Relaxed structures: MgZnO2

A uniaxial stress strained MgZnO2 along [11-20]. Positive strain is tensile. Indices refer to the conventional cell of the ordered crystal (R3m). On the cubic axes of the simpler crystal in which Mg and Zn aren't told apart, [11-20] is of the type <110>. The atoms and the rest of the lattice relaxed, so that the only stress is the imposed one.

MgZnO2 (R3m), -1.2% uniaxial strain along [11-20], relaxed in PBE (VASP):
{"group": "Cm", "cell": {"a": 5.698, "b": 3.231, "c": 5.662, "beta": 110.24}, "sites": [["Mg", "2a", 0.4982, 0, 0.4962], ["O", "2a", 0.1243, 0.5, 0.871], ["O", "2a", 0.1273, 0, 0.3796], ["Zn", "2a", 0.0003, 0, 0.0032]]}

MgZnO2 (R3m), +1.2% uniaxial strain along [11-20], relaxed in PBE (VASP):
{"group": "Cm", "cell": {"a": 5.629, "b": 3.31, "c": 5.593, "beta": 108.91}, "sites": [["Mg", "2a", 0.4991, 0, 0.4954], ["O", "2a", 0.1234, 0.5, 0.872], ["O", "2a", 0.1261, 0, 0.3805], ["Zn", "2a", 0.0014, 0, 0.0021]]}

MgZnO2 (R3m), +2.4% uniaxial strain along [11-20], relaxed in PBE (VASP):
{"group": "Cm", "cell": {"a": 5.593, "b": 3.349, "c": 5.556, "beta": 108.17}, "sites": [["Mg", "2a", 0.4996, 0, 0.4949], ["O", "2a", 0.123, 0.5, 0.8726], ["O", "2a", 0.1255, 0, 0.3809], ["Zn", "2a", 0.0019, 0, 0.0016]]}

MgZnO2 (R3m), +2.4% uniaxial strain along [11-20], other dimensions held, relaxed in PBE (VASP):
{"group": "Cm", "cell": {"a": 5.665, "b": 3.349, "c": 5.628, "beta": 109.6}, "sites": [["Mg", "2a", 0, 0.5, 0.4948], ["O", "2a", 0.1225, 0.5, 0.8729], ["O", "2a", 0.1257, 0, 0.3808], ["Zn", "2a", 0.0017, 0, 0.0015]]}
